Relaxed structures: FeCoPt2

In FeCoPt2, every Pt atom was replaced by Ni or Pd. Each began in the structure of FeCoPt2, and the atoms and the lattice relaxed within its symmetry.

FeCoPt2 (Pmmm), spin-polarized, relaxed in PBEsol (VASP):
{"group": "Pmmm", "cell": {"a": 2.672, "b": 3.685, "c": 5.357}, "sites": [["Co", "1a", 0, 0, 0], ["Fe", "1c", 0, 0, 0.5], ["Pt", "2t", 0.5, 0.5, 0.2474]]}

FeCoNi2 (Pmmm), spin-polarized, relaxed in PBEsol (VASP):
{"group": "Pmmm", "cell": {"a": 2.439, "b": 3.551, "c": 4.89}, "sites": [["Co", "1a", 0, 0, 0], ["Fe", "1c", 0, 0, 0.5], ["Ni", "2t", 0.5, 0.5, 0.246]]}

FeCoNi2 (Pmmm), held on the lattice of FeCoPt2, spin-polarized, relaxed in PBEsol (VASP):
{"group": "Pmmm", "cell": {"a": 2.672, "b": 3.685, "c": 5.357}, "sites": [["Co", "1a", 0, 0, 0], ["Fe", "1c", 0, 0, 0.5], ["Ni", "2t", 0.5, 0.5, 0.2421]]}
